Relaxed structures: TiIrCuAl

In TiIrCuAl, one Ir atom in 8 was replaced by Co, Ni or Pt. All runs used one cell of 32 atoms, in which the atoms and the lattice relaxed.

Co substituting for Ir in TiIrCuAl (F-43m), 1 in 8, relaxed in r2SCAN (our DFT code):
{"group": "F-43m", "cell": {"a": 12.078}, "sites": [["Al", "16e", 0.1245, 0.1245, 0.3755], ["Al", "16e", 0.1275, 0.1275, 0.8725], ["Co", "4d", 0.25, 0.25, 0.75], ["Cu", "4a", 0, 0, 0], ["Cu", "4b", 0, 0, 0.5], ["Cu", "24g", 0.0007, 0.25, 0.25], ["Ir", "4c", 0.25, 0.25, 0.25], ["Ir", "24f", 0, 0, 0.2499], ["Ti", "16e", 0.1247, 0.1247, 0.1247], ["Ti", "16e", 0.1279, 0.1279, 0.6279]]}

Co substituting for Ir in TiIrCuAl (F-43m), 1 in 8, relaxed in PBEsol (Quantum ESPRESSO):
{"group": "F-43m", "cell": {"a": 12.027}, "sites": [["Al", "16e", 0.1244, 0.1244, 0.3756], ["Al", "16e", 0.1277, 0.1277, 0.8723], ["Co", "4d", 0.25, 0.25, 0.75], ["Cu", "4a", 0, 0, 0], ["Cu", "4b", 0, 0, 0.5], ["Cu", "24g", 0.0014, 0.25, 0.25], ["Ir", "4c", 0.25, 0.25, 0.25], ["Ir", "24f", 0, 0, 0.2499], ["Ti", "16e", 0.1246, 0.1246, 0.1246], ["Ti", "16e", 0.128, 0.128, 0.628]]}

Ni substituting for Ir in TiIrCuAl (F-43m), 1 in 8, relaxed in r2SCAN (our DFT code):
{"group": "F-43m", "cell": {"a": 12.086}, "sites": [["Al", "16e", 0.1247, 0.1247, 0.3753], ["Al", "16e", 0.1273, 0.1273, 0.8727], ["Cu", "4a", 0, 0, 0], ["Cu", "4b", 0, 0, 0.5], ["Cu", "24g", 0.0015, 0.25, 0.25], ["Ir", "4c", 0.25, 0.25, 0.25], ["Ir", "24f", 0, 0, 0.2505], ["Ni", "4d", 0.25, 0.25, 0.75], ["Ti", "16e", 0.1246, 0.1246, 0.1246], ["Ti", "16e", 0.1268, 0.1268, 0.6268]]}

Ni substituting for Ir in TiIrCuAl (F-43m), 1 in 8, relaxed in PBEsol (Quantum ESPRESSO):
{"group": "F-43m", "cell": {"a": 12.036}, "sites": [["Al", "16e", 0.1247, 0.1247, 0.3753], ["Al", "16e", 0.1275, 0.1275, 0.8725], ["Cu", "4a", 0, 0, 0], ["Cu", "4b", 0, 0, 0.5], ["Cu", "24g", 0.0019, 0.25, 0.25], ["Ir", "4c", 0.25, 0.25, 0.25], ["Ir", "24f", 0, 0, 0.2504], ["Ni", "4d", 0.25, 0.25, 0.75], ["Ti", "16e", 0.1246, 0.1246, 0.1246], ["Ti", "16e", 0.1269, 0.1269, 0.6269]]}

Pt substituting for Ir in TiIrCuAl (F-43m), 1 in 8, relaxed in r2SCAN (our DFT code):
{"group": "F-43m", "cell": {"a": 12.135}, "sites": [["Al", "16e", 0.1245, 0.1245, 0.8755], ["Al", "16e", 0.1251, 0.1251, 0.3749], ["Cu", "4a", 0, 0, 0], ["Cu", "4b", 0, 0, 0.5], ["Cu", "24g", 0.0025, 0.25, 0.25], ["Ir", "4c", 0.25, 0.25, 0.25], ["Ir", "24f", 0, 0, 0.2505], ["Pt", "4d", 0.25, 0.25, 0.75], ["Ti", "16e", 0.124, 0.124, 0.624], ["Ti", "16e", 0.1248, 0.1248, 0.1248]]}

Pt substituting for Ir in TiIrCuAl (F-43m), 1 in 8, relaxed in PBEsol (Quantum ESPRESSO):
{"group": "F-43m", "cell": {"a": 12.084}, "sites": [["Al", "16e", 0.1246, 0.1246, 0.8754], ["Al", "16e", 0.1251, 0.1251, 0.3749], ["Cu", "4a", 0, 0, 0], ["Cu", "4b", 0, 0, 0.5], ["Cu", "24g", 0.0023, 0.25, 0.25], ["Ir", "4c", 0.25, 0.25, 0.25], ["Ir", "24f", 0, 0, 0.2504], ["Pt", "4d", 0.25, 0.25, 0.75], ["Ti", "16e", 0.124, 0.124, 0.624], ["Ti", "16e", 0.1249, 0.1249, 0.1249]]}
